Relaxed structures: Pd4As

Films of Pd4As were cut with (001) or (101) faces. Each has the bulk's composition, and bare surfaces. The in-plane lattice was held at the bulk's, and all atoms relaxed.

Pd4As (P-421c), relaxed in PBEsol:
{"group": "P-42_1c", "cell": {"a": 5.162, "c": 5.664}, "sites": [["As", "2a", 0, 0, 0], ["Pd", "8e", 0.1233, 0.2661, 0.3459]]}

The (001) surface of Pd4As (P-421c), 11.3 Å film, relaxed in r2SCAN:
20
Lattice="5.2069 0 0 0 5.2069 0 0 0 23.2405" pbc="T T F"
Pd 1.208 1.965 6.613
Pd 3.999 3.242 6.613
As 0 0 7.223
Pd 3.301 1.158 8.195
Pd 1.906 4.049 8.195
Pd 0.654 1.361 9.316
Pd 4.553 3.846 9.316
As 2.603 2.603 10.157
Pd 3.826 0.669 11.084
Pd 1.381 4.538 11.084
Pd 1.222 1.935 12.157
Pd 3.984 3.272 12.157
As 0 0 13.083
Pd 3.258 1.242 13.924
Pd 1.949 3.964 13.924
Pd 0.698 1.446 15.046
Pd 4.509 3.761 15.046
As 2.603 2.603 16.017
Pd 3.811 0.639 16.627
Pd 1.395 4.568 16.627

The (001) surface of Pd4As (P-421c), 11.3 Å film, relaxed in PBEsol:
20
Lattice="5.1618 0 0 0 5.1618 0 0 0 23.2405" pbc="T T F"
Pd 1.212 1.971 6.665
Pd 3.95 3.191 6.665
As 0 0 7.235
Pd 3.268 1.143 8.239
Pd 1.894 4.019 8.239
Pd 0.641 1.35 9.329
Pd 4.521 3.812 9.329
As 2.581 2.581 10.175
Pd 3.793 0.648 11.086
Pd 1.369 4.514 11.086
Pd 1.212 1.933 12.154
Pd 3.949 3.229 12.154
As 0 0 13.066
Pd 3.222 1.231 13.911
Pd 1.94 3.931 13.911
Pd 0.687 1.438 15.002
Pd 4.475 3.724 15.002
As 2.581 2.581 16.005
Pd 3.793 0.61 16.576
Pd 1.369 4.552 16.576

The (101) surface of Pd4As (P-421c), 7.6 Å film, relaxed in r2SCAN:
20
Lattice="7.7295 0 0 0 5.2069 0 0 0 20.3929" pbc="T T F"
Pd 6.892 1.392 6.32
Pd 4.539 1.991 7.56
Pd 5.913 4.42 7.556
As 0.171 2.945 7.713
Pd 1.293 0.472 7.98
As 3.642 5.111 8.231
Pd 2.378 3.064 8.626
Pd 6.582 1.478 9.18
Pd 7.647 4.113 9.812
Pd 4.904 3.652 10.052
Pd 3.899 1.048 10.341
Pd 1.156 1.509 10.581
Pd 2.221 4.082 11.213
Pd 6.425 0.461 11.766
As 5.161 2.508 12.162
Pd 7.51 3.075 12.413
As 0.903 0.341 12.679
Pd 2.89 1.817 12.837
Pd 4.264 4.594 12.833
Pd 1.912 3.995 14.073

The (101) surface of Pd4As (P-421c), 7.6 Å film, relaxed in PBEsol:
20
Lattice="7.6633 0 0 0 5.1618 0 0 0 20.3929" pbc="T T F"
Pd 6.803 1.386 6.335
Pd 4.514 1.994 7.618
Pd 5.858 4.415 7.604
As 0.152 2.938 7.701
Pd 1.218 0.427 7.978
As 3.571 5.065 8.236
Pd 2.337 3.01 8.642
Pd 6.525 1.461 9.209
Pd 7.569 4.041 9.838
Pd 4.846 3.652 10.061
Pd 3.882 1.072 10.332
Pd 1.159 1.46 10.555
Pd 2.203 4.042 11.183
Pd 6.391 0.429 11.751
As 5.156 2.484 12.157
Pd 7.51 3.008 12.415
As 0.912 0.357 12.691
Pd 2.869 1.835 12.789
Pd 4.214 4.575 12.775
Pd 1.925 3.967 14.058
